Relaxed structures: V2Pt3

In V2Pt3, every V atom was replaced by Ti, Cr, Nb or Ta. Each began in the structure of V2Pt3, and the atoms and the lattice relaxed within its symmetry.

V2Pt3 (I4/mmm), relaxed in PBEsol (our DFT code):
{"group": "I4/mmm", "cell": {"a": 2.694, "c": 19.304}, "sites": [["Pt", "2a", 0, 0, 0], ["Pt", "4e", 0, 0, 0.1935], ["V", "4e", 0, 0, 0.4006]]}

V2Pt3 (I4/mmm), relaxed in vdW-DF3-opt2 (Quantum ESPRESSO):
{"group": "I4/mmm", "cell": {"a": 2.71, "c": 19.4}, "sites": [["Pt", "2a", 0, 0, 0], ["Pt", "4e", 0, 0, 0.1932], ["V", "4e", 0, 0, 0.4007]]}

V2Pt3 (I4/mmm), relaxed in optB86b-vdW (VASP):
{"group": "I4/mmm", "cell": {"a": 2.713, "c": 19.436}, "sites": [["Pt", "2a", 0, 0, 0], ["Pt", "4e", 0, 0, 0.1933], ["V", "4e", 0, 0, 0.4007]]}

V2Pt3 (I4/mmm), relaxed in AM05 (SIESTA):
{"group": "I4/mmm", "cell": {"a": 2.689, "c": 19.279}, "sites": [["Pt", "2a", 0, 0, 0], ["Pt", "4e", 0, 0, 0.1938], ["V", "4e", 0, 0, 0.4006]]}

Ti2Pt3 (I4/mmm), relaxed in r2SCAN (our DFT code):
{"group": "I4/mmm", "cell": {"a": 2.805, "c": 19.408}, "sites": [["Pt", "2a", 0, 0, 0], ["Pt", "4e", 0, 0, 0.1945], ["Ti", "4e", 0, 0, 0.4003]]}

Nb2Pt3 (I4/mmm), relaxed in PBEsol (our DFT code):
{"group": "I4/mmm", "cell": {"a": 2.787, "c": 20.182}, "sites": [["Nb", "4e", 0, 0, 0.3989], ["Pt", "2a", 0, 0, 0], ["Pt", "4e", 0, 0, 0.1979]]}

Ta2Pt3 (I4/mmm), relaxed in vdW-DF3-opt2 (Quantum ESPRESSO):
{"group": "I4/mmm", "cell": {"a": 2.812, "c": 20.198}, "sites": [["Pt", "2a", 0, 0, 0], ["Pt", "4e", 0, 0, 0.1972], ["Ta", "4e", 0, 0, 0.3987]]}

Ta2Pt3 (I4/mmm), relaxed in optB86b-vdW (VASP):
{"group": "I4/mmm", "cell": {"a": 2.816, "c": 20.234}, "sites": [["Pt", "2a", 0, 0, 0], ["Pt", "4e", 0, 0, 0.1973], ["Ta", "4e", 0, 0, 0.3987]]}

Ta2Pt3 (I4/mmm), relaxed in r2SCAN (our DFT code):
{"group": "I4/mmm", "cell": {"a": 2.809, "c": 20.252}, "sites": [["Pt", "2a", 0, 0, 0], ["Pt", "4e", 0, 0, 0.1971], ["Ta", "4e", 0, 0, 0.3988]]}

Ta2Pt3 (I4/mmm), relaxed in HSE06 (our DFT code):
{"group": "I4/mmm", "cell": {"a": 2.806, "c": 20.202}, "sites": [["Pt", "2a", 0, 0, 0], ["Pt", "4e", 0, 0, 0.197], ["Ta", "4e", 0, 0, 0.3986]]}

Ta2Pt3 (I4/mmm), relaxed in AM05 (SIESTA):
{"group": "I4/mmm", "cell": {"a": 2.791, "c": 20.077}, "sites": [["Pt", "2a", 0, 0, 0], ["Pt", "4e", 0, 0, 0.1978], ["Ta", "4e", 0, 0, 0.3986]]}

Cr2Pt3 (I4/mmm), held on the lattice of V2Pt3, spin-polarized, relaxed in PBEsol (our DFT code):
{"group": "I4/mmm", "cell": {"a": 2.694, "c": 19.304}, "sites": [["Cr", "4e", 0, 0, 0.4003], ["Pt", "2a", 0, 0, 0], ["Pt", "4e", 0, 0, 0.1914]]}

Cr2Pt3 (I4/mmm), held on the lattice of V2Pt3, spin-polarized, relaxed in r2SCAN (our DFT code) (doubtful):
{"group": "I4/mmm", "cell": {"a": 2.707, "c": 19.45}, "sites": [["Cr", "4e", 0, 0, 0.4009], ["Pt", "2a", 0, 0, 0], ["Pt", "4e", 0, 0, 0.1937]]}
